Relaxed structures: AlH3

Films of AlH3 with (11-20) faces were cut to different thicknesses. Each has the bulk's composition, and bare surfaces. The in-plane lattice was held at the bulk's, and all atoms relaxed.

AlH3 (R-3c), relaxed in PBE (VASP):
{"group": "R-3c", "cell": {"a": 4.475, "c": 11.833}, "sites": [["Al", "6b", 0, 0, 0], ["H", "18e", 0, 0.3723, 0.25]]}

The (11-20) surface of AlH3 (R-3c), 4.5 Å film, relaxed in PBE (VASP):
16
Lattice="6.5007 0 0 -0.3393 4.7029 0 0 0 16.9037" pbc="T T F"
H 5.833 1.449 6.183
H 3.579 3.254 6.183
H 1.456 2.351 7.121
Al 6.275 2.207 7.506
Al 3.137 2.496 7.506
H 2.889 0.845 7.899
H 0.022 3.858 7.899
H 4.706 2.351 8.252
H 4.876 0 8.652
H 0.192 1.506 9.004
H 2.719 3.197 9.004
Al 3.307 0.144 9.397
Al 6.105 4.559 9.397
H 1.625 0 9.783
H 3.749 0.903 10.721
H 5.663 3.8 10.721

The (11-20) surface of AlH3 (R-3c), 6.7 Å film, relaxed in PBE (VASP):
24
Lattice="6.5007 0 0 -0.3393 4.7029 0 0 0 19.1412" pbc="T T F"
H 5.785 1.548 6.134
H 3.627 3.155 6.134
H 1.456 2.351 6.985
Al 6.282 2.284 7.454
Al 3.13 2.419 7.454
H 2.921 0.815 8.038
H -0.01 3.887 8.038
H 4.706 2.351 8.25
H 0.354 1.465 8.813
H 2.557 3.238 8.813
H 4.876 0 9.077
Al 0 0 9.571
Al 3.25 0 9.571
H 1.625 0 10.065
H 3.605 1.465 10.328
H 5.807 3.238 10.328
H 1.456 2.351 10.892
H 6.171 0.815 11.104
H 3.24 3.887 11.104
Al 3.031 2.284 11.687
Al -0.12 2.419 11.687
H 4.706 2.351 12.156
H 2.534 1.548 13.007
H 0.377 3.155 13.007

The (11-20) surface of AlH3 (R-3c), 9.0 Å film, relaxed in PBE (VASP):
32
Lattice="6.5007 0 0 -0.3393 4.7029 0 0 0 21.3788" pbc="T T F"
H 5.779 1.516 6.144
H 3.633 3.187 6.144
H 1.456 2.351 6.969
Al 6.286 2.254 7.459
Al 3.125 2.449 7.459
H 2.902 0.844 8.038
H 0.009 3.859 8.038
H 4.706 2.351 8.254
H 0.37 1.424 8.802
H 2.541 3.279 8.802
H 4.876 0 9.03
Al 3.257 0.054 9.56
Al 6.155 4.649 9.56
H 1.625 0 10.093
H 3.53 1.516 10.393
H 5.882 3.187 10.393
H 6.051 0.835 10.986
H 3.36 3.868 10.986
H 1.456 2.351 11.286
Al 6.324 2.297 11.819
Al 3.088 2.406 11.819
H 4.706 2.351 12.349
H 2.711 0.927 12.577
H 0.2 3.776 12.577
H 4.876 0 13.125
H 0.179 1.508 13.34
H 2.732 3.195 13.34
Al 3.295 0.098 13.92
Al 6.117 4.605 13.92
H 1.625 0 14.41
H 3.803 0.835 15.235
H 5.609 3.868 15.235

The (11-20) surface of AlH3 (R-3c), 11.2 Å film, relaxed in PBE (VASP):
40
Lattice="6.5007 0 0 -0.3393 4.7029 0 0 0 23.6164" pbc="T T F"
H 5.778 1.527 6.138
H 3.634 3.176 6.138
H 1.456 2.351 6.961
Al 6.286 2.263 7.453
Al 3.125 2.439 7.453
H 2.903 0.837 8.042
H 0.008 3.865 8.042
H 4.706 2.351 8.251
H 0.378 1.434 8.792
H 2.533 3.268 8.792
H 4.876 0 9.021
Al 3.26 0.03 9.561
Al 6.151 4.673 9.561
H 1.625 0 10.095
H 3.543 1.499 10.384
H 5.868 3.204 10.384
H 6.04 0.871 10.975
H 3.372 3.832 10.975
H 1.456 2.351 11.249
Al -0.17 2.351 11.808
Al 3.081 2.351 11.808
H 4.706 2.351 12.368
H 2.79 0.871 12.641
H 0.121 3.832 12.641
H 0.293 1.499 13.233
H 2.618 3.204 13.233
H 4.876 0 13.521
Al 0.01 0.03 14.055
Al 2.901 4.673 14.055
H 1.625 0 14.595
H 3.629 1.434 14.824
H 5.783 3.268 14.824
H 1.456 2.351 15.365
H 6.154 0.837 15.575
H 3.258 3.865 15.575
Al 3.036 2.263 16.163
Al -0.125 2.439 16.163
H 4.706 2.351 16.655
H 2.527 1.527 17.479
H 0.384 3.176 17.479
